Relaxed structures: Ga4Al4As7Sb

In Ga4Al4As7Sb, one Al atom in 8 (site 3 of 4) was replaced by Zn or Sn. All runs used one cell of 32 atoms, in which the atoms and the lattice relaxed.

Zn substituting for Al (site 3 of 4) in Ga4Al4As7Sb (Pm), 1 in 8, relaxed in PBEsol (VASP):
32
Lattice="1.2131 4.0084 6.9414 1.2131 -4.0084 6.9414 12.2357 0 -6.9759" pbc="T T T"
As 8.48 0 -3.938
Sb 12.192 0 -2.172
Ga 9.607 0 -1.77
As 9.1 -1.998 -0.413
As 2.494 0 -0.429
As 9.1 1.998 -0.413
Ga 0.104 0 0.079
As 12.821 -2.003 1.265
As 6.141 0 1.286
As 12.821 2.003 1.265
Ga 10.366 -2.026 1.734
Al 3.736 0 1.703
Ga 10.366 2.026 1.734
As 3.139 -2.009 3.013
As 9.715 0 2.999
As 3.139 2.009 3.013
Al 7.271 0 3.487
As 6.727 -2.027 4.752
Sb 13.401 0 4.766
As 6.727 2.027 4.752
Al 4.322 -1.995 5.204
Ga 10.817 0 5.199
Al 4.322 1.995 5.204
As 3.692 0 6.52
Al 7.865 -1.975 6.923
Al 7.865 1.975 6.923
Ga 1.313 0 7.023
As 7.355 0 8.254
Al 4.964 0 8.63
Ga 1.947 -2.005 10.251
Ga 1.947 2.005 10.251
Zn 8.501 0 10.393

Sn substituting for Al (site 3 of 4) in Ga4Al4As7Sb (Pm), 1 in 8, relaxed in PBEsol (VASP):
32
Lattice="1.2242 4.0951 6.9539 1.2242 -4.0951 6.9539 12.2448 0 -6.9705" pbc="T T T"
As 8.67 0 -3.97
Sn 6.087 0 -3.429
Sb 12.243 0 -2.184
Ga 9.673 0 -1.708
As 9.158 -2.053 -0.428
As 2.488 0 -0.431
As 9.158 2.053 -0.428
Al 6.748 -2.039 0.01
Al 6.748 2.039 0.01
Ga 0.06 0 0.071
As 12.875 -2.052 1.274
As 6.12 0 1.274
As 12.875 2.052 1.274
Ga 10.433 -2.023 1.71
Al 3.697 0 1.731
Ga 10.433 2.023 1.71
As 3.116 -2.042 3.013
As 9.79 0 3.005
As 3.116 2.042 3.013
Al 7.362 0 3.412
Sb 13.459 0 4.755
As 6.685 -1.891 4.85
As 6.685 1.891 4.85
Al 4.23 -2.033 5.23
Ga 10.884 0 5.22
Al 4.23 2.033 5.23
As 3.678 0 6.539
Ga 1.273 0 7.051
As 7.29 0 8.153
Al 4.885 0 8.697
Ga 1.899 -2.051 10.322
Ga 1.899 2.051 10.322
